Relaxed structures: CrSe2

In a sheet of CrSe2, a fraction x of the Cr atoms was replaced by Pt. Every composition used one cell of 12 atoms with 4 of these sites, and the atoms and the in-plane lattice relaxed.

A sheet of Cr3PtSe8, spin-polarized, unstable to distortion according to a learned potential, relaxed in PBE:
12
Lattice="0 6.9949 0 -6.0577 -3.4974 0 0 0 16.0031" pbc="T T F"
Se -5.038 -1.731 6.508
Se -2.04 0 6.508
Se -5.038 1.731 6.508
Se -2.019 3.497 6.532
Cr -3.029 -1.749 8.002
Pt 0 0 8.002
Cr -3.029 1.749 8.002
Cr 0 3.497 8.002
Se -4.038 0 9.471
Se -1.02 1.767 9.495
Se -4.017 3.497 9.495
Se -1.02 5.228 9.495

A sheet of CrPtSe4, spin-polarized, relaxed in PBE:
12
Lattice="0 7.1978 0 -6.1487 -3.5989 0 0 0 16.0282" pbc="T T F"
Se -5.13 -1.799 6.574
Se -2.078 0 6.557
Se -5.13 1.799 6.574
Se -2.078 3.599 6.557
Cr -3.074 -1.799 8.014
Pt 0 0 8.014
Cr -3.074 1.799 8.014
Pt 0 3.599 8.014
Se -4.071 0 9.471
Se -1.018 1.799 9.454
Se -4.071 3.599 9.471
Se -1.018 5.398 9.454

A sheet of CrPt3Se8, spin-polarized, not the ground state, relaxed in PBE:
12
Lattice="0 7.34 0 -6.3566 -3.67 0 0 0 16.0533" pbc="T T F"
Se -2.121 0.003 6.636
Se -5.293 1.835 6.636
Se -2.121 3.667 6.636
Se -5.297 -1.835 6.684
Pt -3.178 -1.835 8.027
Pt 0 0 8.027
Cr -3.178 1.835 8.027
Pt 0 3.67 8.027
Se -4.236 0.003 9.417
Se -1.063 1.835 9.417
Se -4.236 3.667 9.417
Se -1.059 5.505 9.37
